Computed properties of AuGaPAs (R3m)

AuGaPAs was built from InAlPAs (R3m; itself made from AlP by substitution) by replacing Al by Ga, then replacing In by Au.

Method
We optimised the atoms and lattice with plane-wave PBE in Quantum ESPRESSO, keeping the symmetry. For comparison we relaxed it with the machine-learned potential PET-MAD-S 1.6.

Computing times, on virtual CPUs of a shared server
Method | k-points | One run
PBE (Quantum ESPRESSO) | 11×11×11 | 95 s on 6 CPUs
PET-MAD-S 1.6 | n/a | under 1 s on 1 CPU
One run is the wall time to compute the 4-atom cell from scratch, at fixed geometry with those k-points, plus any analysis of its bands, orbitals and charges, which differs between methods.

The density of states is a broadened average over interpolated bands, and can be 20% or more from the value at the Fermi level itself. The formation energy's elemental references include orthorhombic P. The Fermi velocity is from interpolated bands, which at times puts it 10 to 20% too low.

Structure
The crystal is trigonal (R3m). Its primitive cell in extended XYZ format, in Å:
4
Lattice="-3.878 0 0 1.939 -3.3585 0 1.939 1.1195 6.9378" pbc="T T T"
Ga 1.939 -1.119 3.548
P 0 -2.239 4.312
As -1.939 -1.119 1.009
Au 0 -2.239 6.741

Properties
Property | PBE | PET-MAD-S 1.6
Formation energy (eV/atom) | −0.069 | −0.086
Volume per atom (Å³) | 22.59 | 21.97
Bulk modulus (GPa) | n/a | 76
Density of states at E_F (states/eV per atom) | 0.40 | n/a
Mean Fermi velocity (10⁵ m/s) | 6.1 | n/a

It has no band gap in PBE.

Stability
At 0 K, PET-MAD-S 1.6 finds a vibration that is very soft or unstable.